Relaxed structures: Ga23GeSe12S12

A second Ge atom was put on Ga sites at different distances from the first, in Ge-doped Ga2SeS. All runs used one cell of 48 atoms, in which the atoms and the lattice relaxed.

Ga23GeSe12S12 (P31m), spin-polarized, relaxed in r2SCAN+D3(BJ):
{"group": "P31m", "cell": {"a": 6.372, "c": 31.603}, "sites": [["Ga", "1a", 0, 0, 0.2884], ["Ga", "1a", 0, 0, 0.7115], ["Ga", "1a", 0, 0, 0.7885], ["Ga", "2b", "1/3", "2/3", 0.2126], ["Ga", "2b", "1/3", "2/3", 0.2891], ["Ga", "2b", "1/3", "2/3", 0.7115], ["Ga", "2b", "1/3", "2/3", 0.7885], ["Ga", "3c", 0, 0.6665, 0.5386], ["Ga", "3c", 0, 0.6666, 0.4615], ["Ga", "3c", 0, 0.667, 0.0386], ["Ga", "3c", 0, 0.6672, 0.9618], ["Ge", "1a", 0, 0, 0.2068], ["S", "1a", 0, 0, 0.4292], ["S", "1a", 0, 0, 0.5708], ["S", "2b", "1/3", "2/3", 0.4291], ["S", "2b", "1/3", "2/3", 0.5709], ["S", "3c", 0, 0.6476, 0.1782], ["S", "3c", 0, 0.6666, 0.8208], ["Se", "1a", 0, 0, 0.0765], ["Se", "1a", 0, 0, 0.924], ["Se", "2b", "1/3", "2/3", 0.0761], ["Se", "2b", "1/3", "2/3", 0.9243], ["Se", "3c", 0, 0.6667, 0.674], ["Se", "3c", 0, 0.6669, 0.3265]]}

Ga23GeSe12S12 (P31m), spin-polarized, relaxed in rVV10:
{"group": "P31m", "cell": {"a": 6.514, "c": 31.599}, "sites": [["Ga", "1a", 0, 0, 0.2903], ["Ga", "1a", 0, 0, 0.7108], ["Ga", "1a", 0, 0, 0.7892], ["Ga", "2b", "1/3", "2/3", 0.2118], ["Ga", "2b", "1/3", "2/3", 0.29], ["Ga", "2b", "1/3", "2/3", 0.7108], ["Ga", "2b", "1/3", "2/3", 0.7892], ["Ga", "3c", 0, 0.6665, 0.5395], ["Ga", "3c", 0, 0.6665, 0.4608], ["Ga", "3c", 0, 0.6669, 0.0391], ["Ga", "3c", 0, 0.6671, 0.9608], ["Ge", "1a", 0, 0, 0.2065], ["S", "1a", 0, 0, 0.4281], ["S", "1a", 0, 0, 0.5722], ["S", "2b", "1/3", "2/3", 0.4279], ["S", "2b", "1/3", "2/3", 0.5723], ["S", "3c", 0, 0.648, 0.1766], ["S", "3c", 0, 0.6667, 0.8221], ["Se", "1a", 0, 0, 0.0778], ["Se", "1a", 0, 0, 0.9222], ["Se", "2b", "1/3", "2/3", 0.0775], ["Se", "2b", "1/3", "2/3", 0.9224], ["Se", "3c", 0, 0.6644, 0.3286], ["Se", "3c", 0, 0.6667, 0.6724]]}

Ga23GeSe12S12 (P31m), spin-polarized, relaxed in r2SCAN+rVV10:
{"group": "P31m", "cell": {"a": 6.373, "c": 31.61}, "sites": [["Ga", "1a", 0, 0, 0.2884], ["Ga", "1a", 0, 0, 0.7116], ["Ga", "1a", 0, 0, 0.7886], ["Ga", "2b", "1/3", "2/3", 0.2125], ["Ga", "2b", "1/3", "2/3", 0.289], ["Ga", "2b", "1/3", "2/3", 0.7116], ["Ga", "2b", "1/3", "2/3", 0.7886], ["Ga", "3c", 0, 0.6665, 0.5386], ["Ga", "3c", 0, 0.6666, 0.4614], ["Ga", "3c", 0, 0.667, 0.0386], ["Ga", "3c", 0, 0.6672, 0.9618], ["Ge", "1a", 0, 0, 0.2067], ["S", "1a", 0, 0, 0.4291], ["S", "1a", 0, 0, 0.5709], ["S", "2b", "1/3", "2/3", 0.4289], ["S", "2b", "1/3", "2/3", 0.571], ["S", "3c", 0, 0.6475, 0.178], ["S", "3c", 0, 0.6666, 0.821], ["Se", "1a", 0, 0, 0.0766], ["Se", "1a", 0, 0, 0.9239], ["Se", "2b", "1/3", "2/3", 0.0762], ["Se", "2b", "1/3", "2/3", 0.9242], ["Se", "3c", 0, 0.6667, 0.6739], ["Se", "3c", 0, 0.6669, 0.3266]]}

Ga11GeSe6S6 (P31m), close pair, relaxed in r2SCAN+D3(BJ):
{"group": "P31m", "cell": {"a": 6.374, "c": 31.82}, "sites": [["Ga", "1a", 0, 0, 0.712], ["Ga", "1a", 0, 0, 0.7884], ["Ga", "2b", "1/3", "2/3", 0.2107], ["Ga", "2b", "1/3", "2/3", 0.2887], ["Ga", "2b", "1/3", "2/3", 0.712], ["Ga", "2b", "1/3", "2/3", 0.7884], ["Ga", "3c", 0, 0.6669, 0.4636], ["Ga", "3c", 0, 0.6669, 0.5403], ["Ga", "3c", 0, 0.6672, 0.0367], ["Ga", "3c", 0, 0.6677, 0.9605], ["Ge", "1a", 0, 0, 0.2025], ["Ge", "1a", 0, 0, 0.2918], ["S", "1a", 0, 0, 0.4314], ["S", "1a", 0, 0, 0.5724], ["S", "2b", "1/3", "2/3", 0.4316], ["S", "2b", "1/3", "2/3", 0.5722], ["S", "3c", 0, 0.6305, 0.1752], ["S", "3c", 0, 0.6666, 0.8205], ["Se", "1a", 0, 0, 0.0745], ["Se", "1a", 0, 0, 0.9228], ["Se", "2b", "1/3", "2/3", 0.0739], ["Se", "2b", "1/3", "2/3", 0.9233], ["Se", "3c", 0, 0.6582, 0.3296], ["Se", "3c", 0, 0.6667, 0.6746]]}

Ga11GeSe6S6 (P31m), close pair, relaxed in rVV10:
{"group": "P31m", "cell": {"a": 6.516, "c": 31.77}, "sites": [["Ga", "1a", 0, 0, 0.7112], ["Ga", "1a", 0, 0, 0.7893], ["Ga", "2b", "1/3", "2/3", 0.21], ["Ga", "2b", "1/3", "2/3", 0.2893], ["Ga", "2b", "1/3", "2/3", 0.7112], ["Ga", "2b", "1/3", "2/3", 0.7893], ["Ga", "3c", 0, 0.6668, 0.4627], ["Ga", "3c", 0, 0.6669, 0.5409], ["Ga", "3c", 0, 0.6671, 0.0377], ["Ga", "3c", 0, 0.6678, 0.9598], ["Ge", "1a", 0, 0, 0.2017], ["Ge", "1a", 0, 0, 0.2917], ["S", "1a", 0, 0, 0.4299], ["S", "1a", 0, 0, 0.5736], ["S", "2b", "1/3", "2/3", 0.4301], ["S", "2b", "1/3", "2/3", 0.5735], ["S", "3c", 0, 0.6312, 0.1742], ["S", "3c", 0, 0.6666, 0.8219], ["Se", "1a", 0, 0, 0.0764], ["Se", "1a", 0, 0, 0.9212], ["Se", "2b", "1/3", "2/3", 0.0758], ["Se", "2b", "1/3", "2/3", 0.9218], ["Se", "3c", 0, 0.6596, 0.3308], ["Se", "3c", 0, 0.6667, 0.673]]}

Ga11GeSe6S6 (P31m), close pair, relaxed in r2SCAN+rVV10:
{"group": "P31m", "cell": {"a": 6.372, "c": 31.829}, "sites": [["Ga", "1a", 0, 0, 0.2115], ["Ga", "1a", 0, 0, 0.288], ["Ga", "2b", "1/3", "2/3", 0.2115], ["Ga", "2b", "1/3", "2/3", 0.288], ["Ga", "2b", "1/3", "2/3", 0.7114], ["Ga", "2b", "1/3", "2/3", 0.7895], ["Ga", "3c", 0, 0.3323, 0.0395], ["Ga", "3c", 0, 0.3328, 0.9632], ["Ga", "3c", 0, 0.3331, 0.4598], ["Ga", "3c", 0, 0.3331, 0.5364], ["Ge", "1a", 0, 0, 0.7085], ["Ge", "1a", 0, 0, 0.7971], ["S", "1a", 0, 0, 0.4275], ["S", "1a", 0, 0, 0.5688], ["S", "2b", "1/3", "2/3", 0.4277], ["S", "2b", "1/3", "2/3", 0.5686], ["S", "3c", 0, 0.3334, 0.1793], ["S", "3c", 0, 0.3676, 0.8249], ["Se", "1a", 0, 0, 0.0773], ["Se", "1a", 0, 0, 0.9253], ["Se", "2b", "1/3", "2/3", 0.0768], ["Se", "2b", "1/3", "2/3", 0.9259], ["Se", "3c", 0, "1/3", 0.3254], ["Se", "3c", 0, 0.3419, 0.6705]]}

Ga11GeSe6S6 (P3), middle pair, relaxed in r2SCAN+D3(BJ):
{"group": "P3", "cell": {"a": 6.408, "c": 31.472}, "sites": [["Ga", "1a", 0, 0, 0.2111], ["Ga", "1a", 0, 0, 0.2885], ["Ga", "1a", 0, 0, 0.722], ["Ga", "1b", "1/3", "2/3", 0.2112], ["Ga", "1b", "1/3", "2/3", 0.2885], ["Ga", "1b", "1/3", "2/3", 0.7072], ["Ga", "1b", "1/3", "2/3", 0.7825], ["Ga", "1c", "2/3", "1/3", 0.2112], ["Ga", "1c", "2/3", "1/3", 0.2885], ["Ga", "1c", "2/3", "1/3", 0.7061], ["Ga", "3d", 0.0001, 0.3338, 0.5389], ["Ga", "3d", 0.0001, 0.3339, 0.4614], ["Ga", "3d", 0.0003, 0.3333, 0.9606], ["Ga", "3d", 0.0005, 0.3324, 0.0378], ["Ge", "1a", 0, 0, 0.8083], ["Ge", "1c", "2/3", "1/3", 0.7842], ["S", "1a", 0, 0, 0.4294], ["S", "1a", 0, 0, 0.5707], ["S", "1b", "1/3", "2/3", 0.4291], ["S", "1b", "1/3", "2/3", 0.5712], ["S", "1c", "2/3", "1/3", 0.4292], ["S", "1c", "2/3", "1/3", 0.5711], ["S", "3d", 0.3334, 0, 0.179], ["S", "3d", 0.4091, 0.0028, 0.8202], ["Se", "1a", 0, 0, 0.0756], ["Se", "1a", 0, 0, 0.9227], ["Se", "1b", "1/3", "2/3", 0.0752], ["Se", "1b", "1/3", "2/3", 0.9232], ["Se", "1c", "2/3", "1/3", 0.0749], ["Se", "1c", "2/3", "1/3", 0.9235], ["Se", "3d", 0, 0.3333, 0.3259], ["Se", "3d", 0.3184, 0.0013, 0.6745]]}

Ga11GeSe6S6 (P3), middle pair, relaxed in rVV10:
{"group": "P3", "cell": {"a": 6.546, "c": 31.457}, "sites": [["Ga", "1a", 0, 0, 0.2103], ["Ga", "1a", 0, 0, 0.2891], ["Ga", "1a", 0, 0, 0.7227], ["Ga", "1b", "1/3", "2/3", 0.2103], ["Ga", "1b", "1/3", "2/3", 0.2892], ["Ga", "1b", "1/3", "2/3", 0.7062], ["Ga", "1b", "1/3", "2/3", 0.7832], ["Ga", "1c", "2/3", "1/3", 0.2103], ["Ga", "1c", "2/3", "1/3", 0.2892], ["Ga", "1c", "2/3", "1/3", 0.704], ["Ga", "3d", 0.0001, 0.3338, 0.5395], ["Ga", "3d", 0.0001, 0.3338, 0.4605], ["Ga", "3d", 0.0002, 0.3338, 0.96], ["Ga", "3d", 0.0005, 0.3323, 0.0387], ["Ge", "1a", 0, 0, 0.8105], ["Ge", "1c", "2/3", "1/3", 0.7844], ["S", "1a", 0, 0, 0.428], ["S", "1a", 0, 0, 0.5719], ["S", "1b", "1/3", "2/3", 0.4277], ["S", "1b", "1/3", "2/3", 0.5724], ["S", "1c", "2/3", "1/3", 0.4278], ["S", "1c", "2/3", "1/3", 0.5723], ["S", "3d", 0.3334, 0, 0.1775], ["S", "3d", 0.4061, 0.0033, 0.8216], ["Se", "1a", 0, 0, 0.0774], ["Se", "1a", 0, 0, 0.9212], ["Se", "1b", "1/3", "2/3", 0.077], ["Se", "1b", "1/3", "2/3", 0.9216], ["Se", "1c", "2/3", "1/3", 0.0767], ["Se", "1c", "2/3", "1/3", 0.9219], ["Se", "3d", 0.317, 0.0002, 0.6728], ["Se", "3d", 0.3333, 0, 0.3274]]}

Ga11GeSe6S6 (P3), middle pair, relaxed in r2SCAN+rVV10:
{"group": "P3", "cell": {"a": 6.407, "c": 31.478}, "sites": [["Ga", "1a", 0, 0, 0.2939], ["Ga", "1a", 0, 0, 0.7116], ["Ga", "1a", 0, 0, 0.7889], ["Ga", "1b", "1/3", "2/3", 0.2778], ["Ga", "1b", "1/3", "2/3", 0.7116], ["Ga", "1b", "1/3", "2/3", 0.7889], ["Ga", "1c", "2/3", "1/3", 0.2175], ["Ga", "1c", "2/3", "1/3", 0.2929], ["Ga", "1c", "2/3", "1/3", 0.7116], ["Ga", "1c", "2/3", "1/3", 0.7889], ["Ga", "3d", 0.0003, 0.6665, 0.0393], ["Ga", "3d", 0.001, 0.6663, 0.9621], ["Ga", "3d", 0.3334, 0.3329, 0.4611], ["Ga", "3d", 0.3334, 0.3329, 0.5386], ["Ge", "1a", 0, 0, 0.2158], ["Ge", "1b", "1/3", "2/3", 0.1918], ["S", "1a", 0, 0, 0.4288], ["S", "1a", 0, 0, 0.5709], ["S", "1b", "1/3", "2/3", 0.4292], ["S", "1b", "1/3", "2/3", 0.5707], ["S", "1c", "2/3", "1/3", 0.4287], ["S", "1c", "2/3", "1/3", 0.571], ["S", "3d", 0.3306, 0.2591, 0.1798], ["S", "3d", 0.3333, 0.3333, 0.8212], ["Se", "1a", 0, 0, 0.0765], ["Se", "1a", 0, 0, 0.9249], ["Se", "1b", "1/3", "2/3", 0.0774], ["Se", "1b", "1/3", "2/3", 0.9242], ["Se", "1c", "2/3", "1/3", 0.0768], ["Se", "1c", "2/3", "1/3", 0.9247], ["Se", "3d", 0, 0.6667, 0.674], ["Se", "3d", 0.0165, 0.6679, 0.3255]]}

Ga11GeSe6S6 (P3), far pair, relaxed in r2SCAN+D3(BJ):
{"group": "P3", "cell": {"a": 6.412, "c": 31.467}, "sites": [["Ga", "1a", 0, 0, 0.2106], ["Ga", "1a", 0, 0, 0.288], ["Ga", "1a", 0, 0, 0.7224], ["Ga", "1b", "1/3", "2/3", 0.2106], ["Ga", "1b", "1/3", "2/3", 0.288], ["Ga", "1b", "1/3", "2/3", 0.7093], ["Ga", "1b", "1/3", "2/3", 0.7852], ["Ga", "1c", "2/3", "1/3", 0.2106], ["Ga", "1c", "2/3", "1/3", 0.288], ["Ga", "1c", "2/3", "1/3", 0.7888], ["Ga", "3d", 0, 0.333, 0.9603], ["Ga", "3d", 0, 0.3318, 0.0375], ["Ga", "3d", 0.0002, 0.3336, 0.5383], ["Ga", "3d", 0.0003, 0.3336, 0.4608], ["Ge", "1a", 0, 0, 0.8089], ["Ge", "1c", "2/3", "1/3", 0.7101], ["S", "1a", 0, 0, 0.4289], ["S", "1a", 0, 0, 0.5704], ["S", "1b", "1/3", "2/3", 0.4287], ["S", "1b", "1/3", "2/3", 0.5707], ["S", "1c", "2/3", "1/3", 0.4288], ["S", "1c", "2/3", "1/3", 0.5704], ["S", "3d", 0, 0.3334, 0.1786], ["S", "3d", 0.0029, 0.3985, 0.8213], ["Se", "1a", 0, 0, 0.0755], ["Se", "1a", 0, 0, 0.9223], ["Se", "1b", "1/3", "2/3", 0.0747], ["Se", "1b", "1/3", "2/3", 0.9232], ["Se", "1c", "2/3", "1/3", 0.0747], ["Se", "1c", "2/3", "1/3", 0.9232], ["Se", "3d", 0.3302, 0.0079, 0.6737], ["Se", "3d", 0.3333, 0, 0.3254]]}

Ga11GeSe6S6 (P3), far pair, relaxed in rVV10:
{"group": "P3", "cell": {"a": 6.552, "c": 31.441}, "sites": [["Ga", "1a", 0, 0, 0.2102], ["Ga", "1a", 0, 0, 0.7113], ["Ga", "1a", 0, 0, 0.7901], ["Ga", "1b", "1/3", "2/3", 0.2775], ["Ga", "1b", "1/3", "2/3", 0.7113], ["Ga", "1b", "1/3", "2/3", 0.7901], ["Ga", "1c", "2/3", "1/3", 0.2146], ["Ga", "1c", "2/3", "1/3", 0.292], ["Ga", "1c", "2/3", "1/3", 0.7113], ["Ga", "1c", "2/3", "1/3", 0.7901], ["Ga", "3d", 0.0017, 0.6666, 0.9617], ["Ga", "3d", 0.3334, 0.3331, 0.0404], ["Ga", "3d", 0.3335, 0.3332, 0.4609], ["Ga", "3d", 0.3336, 0.3333, 0.54], ["Ge", "1a", 0, 0, 0.2909], ["Ge", "1b", "1/3", "2/3", 0.1892], ["S", "1a", 0, 0, 0.4283], ["S", "1a", 0, 0, 0.5725], ["S", "1b", "1/3", "2/3", 0.4284], ["S", "1b", "1/3", "2/3", 0.5725], ["S", "1c", "2/3", "1/3", 0.428], ["S", "1c", "2/3", "1/3", 0.5727], ["S", "3d", 0.3333, 0.3333, 0.8228], ["S", "3d", 0.3367, 0.273, 0.1774], ["Se", "1a", 0, 0, 0.0784], ["Se", "1a", 0, 0, 0.9236], ["Se", "1b", "1/3", "2/3", 0.0793], ["Se", "1b", "1/3", "2/3", 0.9228], ["Se", "1c", "2/3", "1/3", 0.0785], ["Se", "1c", "2/3", "1/3", 0.9236], ["Se", "3d", 0, 0.6667, 0.673], ["Se", "3d", 0.011, 0.6742, 0.328]]}

Ga11GeSe6S6 (P3), far pair, relaxed in r2SCAN+rVV10:
{"group": "P3", "cell": {"a": 6.411, "c": 31.461}, "sites": [["Ga", "1a", 0, 0, 0.211], ["Ga", "1a", 0, 0, 0.7121], ["Ga", "1a", 0, 0, 0.7895], ["Ga", "1b", "1/3", "2/3", 0.2773], ["Ga", "1b", "1/3", "2/3", 0.7121], ["Ga", "1b", "1/3", "2/3", 0.7895], ["Ga", "1c", "2/3", "1/3", 0.2147], ["Ga", "1c", "2/3", "1/3", 0.2906], ["Ga", "1c", "2/3", "1/3", 0.7121], ["Ga", "1c", "2/3", "1/3", 0.7895], ["Ga", "3d", 0.0005, 0.6666, 0.0398], ["Ga", "3d", 0.0017, 0.6666, 0.9626], ["Ga", "3d", 0.3335, 0.3332, 0.4616], ["Ga", "3d", 0.3336, 0.3333, 0.5392], ["Ge", "1a", 0, 0, 0.2897], ["Ge", "1b", "1/3", "2/3", 0.1911], ["S", "1a", 0, 0, 0.4294], ["S", "1a", 0, 0, 0.5713], ["S", "1b", "1/3", "2/3", 0.4295], ["S", "1b", "1/3", "2/3", 0.5713], ["S", "1c", "2/3", "1/3", 0.4291], ["S", "1c", "2/3", "1/3", 0.5714], ["S", "3d", 0.3333, 0.3333, 0.8216], ["S", "3d", 0.3363, 0.2723, 0.1785], ["Se", "1a", 0, 0, 0.077], ["Se", "1a", 0, 0, 0.9253], ["Se", "1b", "1/3", "2/3", 0.078], ["Se", "1b", "1/3", "2/3", 0.9245], ["Se", "1c", "2/3", "1/3", 0.077], ["Se", "1c", "2/3", "1/3", 0.9253], ["Se", "3d", 0, 0.6667, 0.6745], ["Se", "3d", 0.0112, 0.6746, 0.3262]]}
